Relaxed structures: WMoAl10

A uniaxial stress strained WMoAl10 along [11-20]. Positive strain is tensile. The atoms and the rest of the lattice relaxed, so that the only stress is the imposed one.

WMoAl10 (P312), -0.5% uniaxial strain along [11-20], relaxed in PBE (GPAW):
{"group": "C2", "cell": {"a": 4.891, "b": 8.522, "c": 8.893, "beta": 90.0}, "sites": [["Al", "2a", 0, 0.0002, 0], ["Al", "2a", 0, 0.3333, 0], ["Al", "2b", 0, 0.6667, 0.5], ["Al", "2b", 0, 0.9998, 0.5], ["Al", "4c", 0.1609, 0.5002, 0.2504], ["Al", "4c", 0.1681, 0.8306, 0.2505], ["Al", "4c", 0.1686, 0.1692, 0.2503], ["Mo", "2b", 0, 0.3334, 0.5], ["W", "2a", 0, 0.6666, 0]]}

WMoAl10 (P312), -1% uniaxial strain along [11-20], relaxed in PBE (GPAW):
{"group": "C2", "cell": {"a": 4.866, "b": 8.531, "c": 8.901, "beta": 90.0}, "sites": [["Al", "2a", 0, 0.0003, 0], ["Al", "2a", 0, 0.3332, 0], ["Al", "2b", 0, 0.6668, 0.5], ["Al", "2b", 0, 0.9996, 0.5], ["Al", "4c", 0.1604, 0.5002, 0.2504], ["Al", "4c", 0.1671, 0.8306, 0.2506], ["Al", "4c", 0.1676, 0.1692, 0.2502], ["Mo", "2b", 0, 0.3334, 0.5], ["W", "2a", 0, 0.6666, 0]]}

WMoAl10 (P312), -1.5% uniaxial strain along [11-20], relaxed in PBE (GPAW):
{"group": "C2", "cell": {"a": 4.842, "b": 8.541, "c": 8.908, "beta": 90.0}, "sites": [["Al", "2a", 0, 0.0005, 0], ["Al", "2a", 0, 0.3332, 0], ["Al", "2b", 0, 0.6668, 0.5], ["Al", "2b", 0, 0.9994, 0.5], ["Al", "4c", 0.1598, 0.5002, 0.2504], ["Al", "4c", 0.1661, 0.8306, 0.2507], ["Al", "4c", 0.1665, 0.1693, 0.25], ["Mo", "2b", 0, 0.3334, 0.5], ["W", "2a", 0, 0.6666, 0]]}

WMoAl10 (P312), -1.5% uniaxial strain along [11-20], other dimensions held, relaxed in PBE (GPAW):
{"group": "C2", "cell": {"a": 4.842, "b": 8.514, "c": 8.886, "beta": 90.0}, "sites": [["Al", "2a", 0, 0.0004, 0], ["Al", "2a", 0, 0.3332, 0], ["Al", "2b", 0, 0.6668, 0.5], ["Al", "2b", 0, 0.9996, 0.5], ["Al", "4c", 0.1603, 0.5001, 0.2504], ["Al", "4c", 0.1664, 0.8307, 0.2507], ["Al", "4c", 0.1668, 0.1691, 0.2501], ["Mo", "2b", 0, 0.3334, 0.5], ["W", "2a", 0, 0.6666, 0]]}
